Computed properties of VHf2Se6 (P-3m1)

This crystal was modelled from VSn2Se6 (P-3m1; itself made from SnSe2 by substitution) by replacing Sn by Hf.

Method
We optimised the atoms and lattice with plane-wave rev-vdW-DF2 in VASP, keeping the symmetry.

Computing times, on virtual CPUs of a shared server
Method | k-points | One run
rev-vdW-DF2 (VASP) | 9×9×2 | 4.8 min on 16 CPUs
HSE06 (VASP) | 5×5×1 | 34 min on 8 CPUs
One run is the wall time to compute the 9-atom cell from scratch, at fixed geometry with those k-points, plus any analysis of its bands, orbitals and charges, which differs between methods.

A machine-learned potential finds that this structure, once disturbed, distorts and gains at least 10 meV per atom. The density of states is a broadened average over interpolated bands, and can be 20% or more from the value at the Fermi level itself. The spins were started parallel, and another order may lie lower.

Structure
The crystal is trigonal (P-3m1). Its primitive cell in POSCAR format:
VHf2Se6
1.0
1.8223 0 3.1563
1.8223 0 -3.1563
0 18.1173 0
V Se Hf
1 6 2
Direct
0 0 0.5
0.6667 0.3333 0.0818
0.3333 0.6667 0.9182
0.6667 0.3333 0.4206
0.3333 0.6667 0.2608
0.6667 0.3333 0.7392
0.3333 0.6667 0.5794
0 0 0.8286
0 0 0.1714

Properties
Formation energy (eV/atom): rev-vdW-DF2 gives −1.093
Spin moment per atom (μB): rev-vdW-DF2 gives 0.12
Volume per atom (Å³): rev-vdW-DF2 gives 23.16
Density of states at E_F (states/eV per atom): rev-vdW-DF2 gives 0.30

It has no band gap in rev-vdW-DF2, and the states at the Fermi level are mainly V d and Se p. Local-orbital LDA in the program SIESTA disagrees on the volume per atom, giving 21.44 Å³.